Relaxed structures: CoPt7

Biaxial strain was applied to CoPt7 in the (001) plane. Positive strain is tensile. The atoms and the rest of the lattice relaxed, so that the only stress is the imposed one.

CoPt7 (I4/mmm), spin-polarized, relaxed in SOGGA (VASP):
{"group": "I4/mmm", "cell": {"a": 3.857, "c": 15.456}, "sites": [["Co", "2a", 0, 0, 0], ["Pt", "2b", 0, 0, 0.5], ["Pt", "4e", 0, 0, 0.252], ["Pt", "8g", 0, 0.5, 0.1203]]}

CoPt7 (I4/mmm), -0.8% biaxial strain in the (001) plane, spin-polarized, relaxed in PBEsol (VASP):
{"group": "I4/mmm", "cell": {"a": 3.841, "c": 15.671}, "sites": [["Co", "2a", 0, 0, 0], ["Pt", "2b", 0, 0, 0.5], ["Pt", "4e", 0, 0, 0.2523], ["Pt", "8g", 0, 0.5, 0.1202]]}

CoPt7 (I4/mmm), -0.8% biaxial strain in the (001) plane, spin-polarized, relaxed in SOGGA (VASP):
{"group": "I4/mmm", "cell": {"a": 3.826, "c": 15.603}, "sites": [["Co", "2a", 0, 0, 0], ["Pt", "2b", 0, 0, 0.5], ["Pt", "4e", 0, 0, 0.2522], ["Pt", "8g", 0, 0.5, 0.1203]]}

CoPt7 (I4/mmm), +0.8% biaxial strain in the (001) plane, spin-polarized, relaxed in PBEsol (VASP):
{"group": "I4/mmm", "cell": {"a": 3.903, "c": 15.373}, "sites": [["Co", "2a", 0, 0, 0], ["Pt", "2b", 0, 0, 0.5], ["Pt", "4e", 0, 0, 0.252], ["Pt", "8g", 0, 0.5, 0.1203]]}

CoPt7 (I4/mmm), +0.8% biaxial strain in the (001) plane, spin-polarized, relaxed in SOGGA (VASP):
{"group": "I4/mmm", "cell": {"a": 3.888, "c": 15.31}, "sites": [["Co", "2a", 0, 0, 0], ["Pt", "2b", 0, 0, 0.5], ["Pt", "4e", 0, 0, 0.2519], ["Pt", "8g", 0, 0.5, 0.1204]]}

CoPt7 (I4/mmm), +1.6% biaxial strain in the (001) plane, spin-polarized, relaxed in PBEsol (VASP):
{"group": "I4/mmm", "cell": {"a": 3.934, "c": 15.225}, "sites": [["Co", "2a", 0, 0, 0], ["Pt", "2b", 0, 0, 0.5], ["Pt", "4e", 0, 0, 0.2518], ["Pt", "8g", 0, 0.5, 0.1203]]}

CoPt7 (I4/mmm), +1.6% biaxial strain in the (001) plane, spin-polarized, relaxed in SOGGA (VASP):
{"group": "I4/mmm", "cell": {"a": 3.919, "c": 15.164}, "sites": [["Co", "2a", 0, 0, 0], ["Pt", "2b", 0, 0, 0.5], ["Pt", "4e", 0, 0, 0.2517], ["Pt", "8g", 0, 0.5, 0.1204]]}

CoPt7 (I4/mmm), +1.6% biaxial strain in the (001) plane, other dimensions held, spin-polarized, relaxed in PBEsol (VASP):
{"group": "I4/mmm", "cell": {"a": 3.934, "c": 15.521}, "sites": [["Co", "2a", 0, 0, 0], ["Pt", "2b", 0, 0, 0.5], ["Pt", "4e", 0, 0, 0.2522], ["Pt", "8g", 0, 0.5, 0.1203]]}

CoPt7 (I4/mmm), +1.6% biaxial strain in the (001) plane, other dimensions held, spin-polarized, relaxed in SOGGA (VASP):
{"group": "I4/mmm", "cell": {"a": 3.919, "c": 15.456}, "sites": [["Co", "2a", 0, 0, 0], ["Pt", "2b", 0, 0, 0.5], ["Pt", "4e", 0, 0, 0.2521], ["Pt", "8g", 0, 0.5, 0.1204]]}
